Relaxed structures: TiMo3C2N2

One point defect at a time was put into TiMo3C2N2: Mo vacancy (site 1 of 3); Mo vacancy (site 3 of 3). The perfect cell has 32 atoms. Its lattice was held, and the atoms relaxed.

A neutral Mo vacancy (site 1 of 3) in TiMo3C2N2 (P3m1), 32-atom cell, spin-polarized, relaxed in PBEsol:
{"group": "P3m1", "cell": {"a": 5.74, "c": 11.201}, "sites": [["C", "1b", "1/3", "2/3", 0.1232], ["C", "1c", "2/3", "1/3", 0.6306], ["C", "3d", 0.1736, 0.3472, 0.6251], ["C", "3d", 0.3302, 0.1651, 0.1233], ["Mo", "1a", 0, 0, 0.5099], ["Mo", "1a", 0, 0, 0.9871], ["Mo", "3d", 0.0051, 0.5025, 0.7495], ["Mo", "3d", 0.5015, 0.0029, 0.0033], ["Mo", "3d", 0.5015, 0.0031, 0.4991], ["N", "1b", "1/3", "2/3", 0.3744], ["N", "1c", "2/3", "1/3", 0.8675], ["N", "3d", 0.1734, 0.3469, 0.8772], ["N", "3d", 0.3323, 0.1662, 0.3738], ["Ti", "1a", 0, 0, 0.2519], ["Ti", "3d", 0.001, 0.5005, 0.2507]]}

A neutral Mo vacancy (site 3 of 3) in TiMo3C2N2 (P3m1), 32-atom cell, spin-polarized, relaxed in PBEsol:
{"group": "P3m1", "cell": {"a": 5.74, "c": 11.201}, "sites": [["C", "1b", "1/3", "2/3", 0.1223], ["C", "1c", "2/3", "1/3", 0.6288], ["C", "3d", 0.1662, 0.3324, 0.6287], ["C", "3d", 0.3489, 0.1744, 0.1245], ["Mo", "1a", 0, 0, 0.4991], ["Mo", "1a", 0, 0, 0.7574], ["Mo", "3d", 0.0031, 0.5015, 0.7508], ["Mo", "3d", 0.5037, 0.0074, 0.4988], ["Mo", "3d", 0.5077, 0.0153, 0.0069], ["N", "1b", "1/3", "2/3", 0.3752], ["N", "1c", "2/3", "1/3", 0.8719], ["N", "3d", 0.1709, 0.3419, 0.8694], ["N", "3d", 0.3311, 0.1656, 0.3722], ["Ti", "1a", 0, 0, 0.2379], ["Ti", "3d", 0.0021, 0.5011, 0.2499]]}

A neutral Mo vacancy (site 3 of 3) in TiMo3C2N2 (P3m1), 32-atom cell, spin-polarized, relaxed in r2SCAN (doubtful):
{"group": "P3m1", "cell": {"a": 5.784, "c": 11.253}, "sites": [["C", "1b", "1/3", "2/3", 0.1211], ["C", "1c", "2/3", "1/3", 0.6308], ["C", "3d", 0.1663, 0.3326, 0.6279], ["C", "3d", 0.3477, 0.1739, 0.1234], ["Mo", "1a", 0, 0, 0.5004], ["Mo", "1a", 0, 0, 0.7573], ["Mo", "3d", 0.0046, 0.5023, 0.7501], ["Mo", "3d", 0.5103, 0.0207, 0.4992], ["Mo", "3d", 0.5108, 0.0216, 0.0076], ["N", "1b", "1/3", "2/3", 0.3785], ["N", "1c", "2/3", "1/3", 0.8715], ["N", "3d", 0.1715, 0.343, 0.8679], ["N", "3d", 0.3289, 0.1645, 0.3734], ["Ti", "1a", 0, 0, 0.2386], ["Ti", "3d", 0.0048, 0.5024, 0.2498]]}
